Relaxed structures: CGa4Cl6O

In CGa4Cl6O at 1 GPa, every Cl atom was replaced by F, Br or I. Each began in the structure of CGa4Cl6O, and the atoms and the lattice relaxed at 1 GPa within its symmetry.

CGa4Cl6O (R3m), at 1 GPa, relaxed in HSE06+D3 (VASP):
{"group": "R3m", "cell": {"a": 12.183, "c": 6.937}, "sites": [["C", "3a", 0, 0, 0.5493], ["Cl", "9b", 0.1677, 0.3353, 0.9458], ["Cl", "9b", 0.1804, 0.3609, 0.4517], ["Ga", "3a", 0, 0, 0.2402], ["Ga", "9b", 0.1047, 0.5524, 0.8847], ["O", "3a", 0, 0, 0.7115]]}

CGa4Cl6O (R3m), at 1 GPa, relaxed in vdW-DF3-opt2 (Quantum ESPRESSO):
{"group": "R3m", "cell": {"a": 11.988, "c": 6.847}, "sites": [["C", "3a", 0, 0, 0.5461], ["Cl", "9b", 0.1705, 0.341, 0.9395], ["Cl", "9b", 0.1838, 0.3675, 0.4586], ["Ga", "3a", 0, 0, 0.2352], ["Ga", "9b", 0.102, 0.551, 0.8866], ["O", "3a", 0, 0, 0.7124]]}

CGa4Cl6O (R3m), at 1 GPa, relaxed in r2SCAN+D4 (our DFT code):
{"group": "R3m", "cell": {"a": 12.034, "c": 6.871}, "sites": [["C", "3a", 0, 0, 0.547], ["Cl", "9b", 0.1686, 0.3371, 0.9433], ["Cl", "9b", 0.1817, 0.3635, 0.4544], ["Ga", "3a", 0, 0, 0.2416], ["Ga", "9b", 0.1042, 0.5521, 0.8853], ["O", "3a", 0, 0, 0.7104]]}

CGa4Cl6O (R3m), at 1 GPa, relaxed in LDA (SIESTA):
{"group": "R3m", "cell": {"a": 11.623, "c": 6.676}, "sites": [["C", "3a", 0, 0, 0.537], ["Cl", "9b", 0.1723, 0.3445, 0.9333], ["Cl", "9b", 0.1868, 0.3736, 0.467], ["Ga", "3a", 0, 0, 0.2304], ["Ga", "9b", 0.0989, 0.5495, 0.89], ["O", "3a", 0, 0, 0.7093]]}

CGa4F6O (R3m), at 1 GPa, relaxed in HSE06+D3 (VASP):
{"group": "R3m", "cell": {"a": 11.013, "c": 6.028}, "sites": [["C", "3a", 0, 0, 0.5854], ["F", "9b", 0.1788, 0.3576, 0.9622], ["F", "9b", 0.1863, 0.3727, 0.4193], ["Ga", "3a", 0, 0, 0.2346], ["Ga", "9b", 0.087, 0.5435, 0.8705], ["O", "3a", 0, 0, 0.7717]]}

CGa4F6O (R3m), at 1 GPa, relaxed in rVV10 (our DFT code):
{"group": "R3m", "cell": {"a": 10.874, "c": 5.944}, "sites": [["C", "3a", 0, 0, 0.6397], ["F", "9b", 0.1721, 0.3443, 0.9335], ["F", "9b", 0.1979, 0.3959, 0.3941], ["Ga", "3a", 0, 0, 0.2883], ["Ga", "9b", 0.0861, 0.543, 0.8692], ["O", "3a", 0, 0, 0.8295]]}

CGa4F6O (R3m), at 1 GPa, relaxed in r2SCAN+D3(BJ) (our DFT code):
{"group": "R3m", "cell": {"a": 10.812, "c": 5.9}, "sites": [["C", "3a", 0, 0, 0.6255], ["F", "9b", 0.1711, 0.3422, 0.9409], ["F", "9b", 0.1947, 0.3894, 0.3976], ["Ga", "3a", 0, 0, 0.2796], ["Ga", "9b", 0.0878, 0.5439, 0.8707], ["O", "3a", 0, 0, 0.8151]]}

CGa4F6O (R3m), at 1 GPa, relaxed in vdW-DF3-opt2 (Quantum ESPRESSO):
{"group": "R3m", "cell": {"a": 10.805, "c": 5.904}, "sites": [["C", "3a", 0, 0, 0.6373], ["F", "9b", 0.1717, 0.3433, 0.9341], ["F", "9b", 0.1976, 0.3952, 0.3935], ["Ga", "3a", 0, 0, 0.2891], ["Ga", "9b", 0.0873, 0.5436, 0.8696], ["O", "3a", 0, 0, 0.8294]]}

CGa4F6O (R3m), at 1 GPa, relaxed in r2SCAN+D4 (our DFT code):
{"group": "R3m", "cell": {"a": 10.804, "c": 5.892}, "sites": [["C", "3a", 0, 0, 0.6261], ["F", "9b", 0.1711, 0.3421, 0.9404], ["F", "9b", 0.1948, 0.3896, 0.3975], ["Ga", "3a", 0, 0, 0.2801], ["Ga", "9b", 0.0878, 0.5439, 0.8706], ["O", "3a", 0, 0, 0.8159]]}

CGa4F6O (R3m), at 1 GPa, relaxed in LDA (SIESTA):
{"group": "R3m", "cell": {"a": 10.25, "c": 5.788}, "sites": [["C", "3a", 0, 0, 0.6907], ["F", "9b", 0.1669, 0.3338, 0.9134], ["F", "9b", 0.209, 0.418, 0.3602], ["Ga", "3a", 0, 0, 0.3489], ["Ga", "9b", 0.0886, 0.5443, 0.8659], ["O", "3a", 0, 0, 0.8895]]}

CGa4Br6O (R3m), at 1 GPa, relaxed in HSE06+D3 (VASP):
{"group": "R3m", "cell": {"a": 12.546, "c": 7.408}, "sites": [["Br", "9b", 0.1675, 0.3349, 0.949], ["Br", "9b", 0.1795, 0.3589, 0.4605], ["C", "3a", 0, 0, 0.5293], ["Ga", "3a", 0, 0, 0.2383], ["Ga", "9b", 0.109, 0.5545, 0.8902], ["O", "3a", 0, 0, 0.6812]]}

CGa4Br6O (R3m), at 1 GPa, relaxed in rVV10 (our DFT code):
{"group": "R3m", "cell": {"a": 12.48, "c": 7.371}, "sites": [["Br", "9b", 0.1697, 0.3395, 0.9401], ["Br", "9b", 0.1836, 0.3671, 0.4668], ["C", "3a", 0, 0, 0.5316], ["Ga", "3a", 0, 0, 0.2343], ["Ga", "9b", 0.1054, 0.5527, 0.8919], ["O", "3a", 0, 0, 0.6853]]}

CGa4Br6O (R3m), at 1 GPa, relaxed in r2SCAN+D3(BJ) (our DFT code):
{"group": "R3m", "cell": {"a": 12.402, "c": 7.342}, "sites": [["Br", "9b", 0.1685, 0.3371, 0.9473], ["Br", "9b", 0.1803, 0.3607, 0.4636], ["C", "3a", 0, 0, 0.5256], ["Ga", "3a", 0, 0, 0.2384], ["Ga", "9b", 0.1085, 0.5543, 0.8908], ["O", "3a", 0, 0, 0.6785]]}

CGa4Br6O (R3m), at 1 GPa, relaxed in vdW-DF3-opt2 (Quantum ESPRESSO):
{"group": "R3m", "cell": {"a": 12.352, "c": 7.329}, "sites": [["Br", "9b", 0.171, 0.342, 0.9443], ["Br", "9b", 0.1828, 0.3656, 0.4686], ["C", "3a", 0, 0, 0.5223], ["Ga", "3a", 0, 0, 0.2297], ["Ga", "9b", 0.1058, 0.5529, 0.893], ["O", "3a", 0, 0, 0.6778]]}

CGa4Br6O (R3m), at 1 GPa, relaxed in r2SCAN+D4 (our DFT code):
{"group": "R3m", "cell": {"a": 12.413, "c": 7.349}, "sites": [["Br", "9b", 0.1684, 0.3368, 0.9476], ["Br", "9b", 0.1802, 0.3604, 0.4635], ["C", "3a", 0, 0, 0.5254], ["Ga", "3a", 0, 0, 0.2385], ["Ga", "9b", 0.1086, 0.5543, 0.8908], ["O", "3a", 0, 0, 0.6782]]}

CGa4Br6O (R3m), at 1 GPa, relaxed in LDA (SIESTA):
{"group": "R3m", "cell": {"a": 11.961, "c": 7.143}, "sites": [["Br", "9b", 0.1729, 0.3458, 0.9409], ["Br", "9b", 0.1865, 0.3729, 0.477], ["C", "3a", 0, 0, 0.5085], ["Ga", "3a", 0, 0, 0.22], ["Ga", "9b", 0.1029, 0.5515, 0.8985], ["O", "3a", 0, 0, 0.6699]]}

CGa4I6O (R3m), at 1 GPa, relaxed in HSE06+D3 (VASP):
{"group": "R3m", "cell": {"a": 13.102, "c": 8.051}, "sites": [["C", "3a", 0, 0, 0.5053], ["Ga", "3a", 0, 0, 0.2352], ["Ga", "9b", 0.1092, 0.2184, 0.2298], ["I", "9b", 0.1689, 0.3379, 0.9541], ["I", "9b", 0.1786, 0.3573, 0.47], ["O", "3a", 0, 0, 0.6452]]}

CGa4I6O (R3m), at 1 GPa, relaxed in rVV10 (our DFT code):
{"group": "R3m", "cell": {"a": 13.103, "c": 8.034}, "sites": [["C", "3a", 0, 0, 0.5063], ["Ga", "3a", 0, 0, 0.2296], ["Ga", "9b", 0.1107, 0.2214, 0.2318], ["I", "9b", 0.1712, 0.3425, 0.9472], ["I", "9b", 0.1825, 0.365, 0.4758], ["O", "3a", 0, 0, 0.6475]]}

CGa4I6O (R3m), at 1 GPa, relaxed in r2SCAN+D3(BJ) (our DFT code):
{"group": "R3m", "cell": {"a": 13.022, "c": 8.012}, "sites": [["C", "3a", 0, 0, 0.5008], ["Ga", "3a", 0, 0, 0.2354], ["Ga", "9b", 0.109, 0.2179, 0.2302], ["I", "9b", 0.1695, 0.3391, 0.954], ["I", "9b", 0.1785, 0.3571, 0.4726], ["O", "3a", 0, 0, 0.6411]]}

CGa4I6O (R3m), at 1 GPa, relaxed in vdW-DF3-opt2 (Quantum ESPRESSO):
{"group": "R3m", "cell": {"a": 12.952, "c": 7.973}, "sites": [["C", "3a", 0, 0, 0.4969], ["Ga", "3a", 0, 0, 0.225], ["Ga", "9b", 0.1106, 0.2212, 0.2331], ["I", "9b", 0.1728, 0.3457, 0.9513], ["I", "9b", 0.1822, 0.3644, 0.4775], ["O", "3a", 0, 0, 0.64]]}

CGa4I6O (R3m), at 1 GPa, relaxed in r2SCAN+D4 (our DFT code):
{"group": "R3m", "cell": {"a": 13.042, "c": 8.022}, "sites": [["C", "3a", 0, 0, 0.5009], ["Ga", "3a", 0, 0, 0.2358], ["Ga", "9b", 0.1088, 0.2177, 0.2301], ["I", "9b", 0.1693, 0.3386, 0.9542], ["I", "9b", 0.1783, 0.3565, 0.4723], ["O", "3a", 0, 0, 0.641]]}

CGa4I6O (R3m), at 1 GPa, relaxed in LDA (SIESTA):
{"group": "R3m", "cell": {"a": 12.574, "c": 7.748}, "sites": [["C", "3a", 0, 0, 0.4839], ["Ga", "3a", 0, 0, 0.2158], ["Ga", "9b", 0.1104, 0.5552, 0.9065], ["I", "9b", 0.1745, 0.3489, 0.9498], ["I", "9b", 0.1874, 0.3748, 0.4821], ["O", "3a", 0, 0, 0.633]]}
